Mn3FeCo2Ni2 (C222)

Mn3FeCo2Ni2 was built from Mn2CoNi (I-4m2) by replacing 25% of the Mn by Fe in an ordered pattern.

Structure relaxed by PBEsol in our DFT code. Also run on that structure: TASK (VASP). Relaxed separately: the machine-learned potential PET-OMat-S and r2SCAN (our DFT code).

Computing times, on virtual CPUs of a shared AMD EPYC server
Method | k-points | One run
PBEsol (our DFT code) | 10×10×8 | 4.2 min on 1 CPU
TASK (VASP) | 10×10×8 | not given
r2SCAN (our DFT code) | 10×10×8 | 1.7 min on 2 CPUs
PET-OMat-S | n/a | under 1 s on 1 CPU
PBEsol+DMFT (w2dynamics) | 10×10×8 | not given
One run is the wall time to compute the 8-atom cell from scratch, at fixed geometry with those k-points, plus any analysis of its bands, orbitals and charges, which differs between methods. DMFT's k-points and times are for primitive cells, which can have fewer atoms, and one run covers its bands and all the iterations of its loop.

The formation energy's elemental references include antiferromagnetic fcc Mn. TASK is a meta-GGA for band gaps, whose exchange depends strongly on the kinetic energy density, with LDA correlation. The density of states is a broadened average over interpolated bands, and can be 20% or more from the value at the Fermi level itself. Bulk Mn3FeCo2Ni2 was computed with parallel spins. At its relaxed geometry under PBEsol, one antiparallel start ends about 70 meV per magnetic atom higher, and no other order was tried.

Property | Method and value
Formation energy (eV/atom) | PET-OMat-S gives 0.024
Spin moment per atom (μB) | TASK gives 2.27, r2SCAN gives 2.31
Volume per atom (Å³) | PET-OMat-S gives 11.09
Bulk modulus (GPa) | PET-OMat-S gives 184
Density of states within 0.4 eV of E_F (states/eV per atom) | TASK gives 0.67, r2SCAN gives 0.61

Dynamical mean-field theory (PBEsol+DMFT in w2dynamics; U = 7.3 eV and J = 0.88 eV on Co d; U = 6.6 eV and J = 0.82 eV on Fe d; U = 6 eV and J = 0.76 eV on Mn d; U = 8.5 eV and J = 0.93 eV on Ni d) describes the paramagnet at 600 K. Such results depend on U and J. The paramagnet is a metal whose carriers scatter off the localised d electrons of Mn, so no mass enhancement is given. It has unscreened d moments of up to 2.2 μB.

At 0 K, PBEsol finds no imaginary vibration at the zone centre, though r2SCAN finds it unstable, with imaginary vibration at the zone centre (down to 46i cm⁻¹).

The crystal is orthorhombic (C222). Its primitive cell in extended XYZ format, in Å:
8
Lattice="-1.7345 -1.7345 -3.5416 -1.7345 -1.7345 3.5416 -3.4694 3.4694 0" pbc="T T T"
Fe 0 0 0
Mn -3.469 0 0
Mn -3.468 1.733 -1.771
Mn -1.736 0.002 1.771
Co -1.735 -1.735 0
Co -1.735 1.735 0
Ni -1.724 -0.01 -1.771
Ni -3.479 1.745 1.771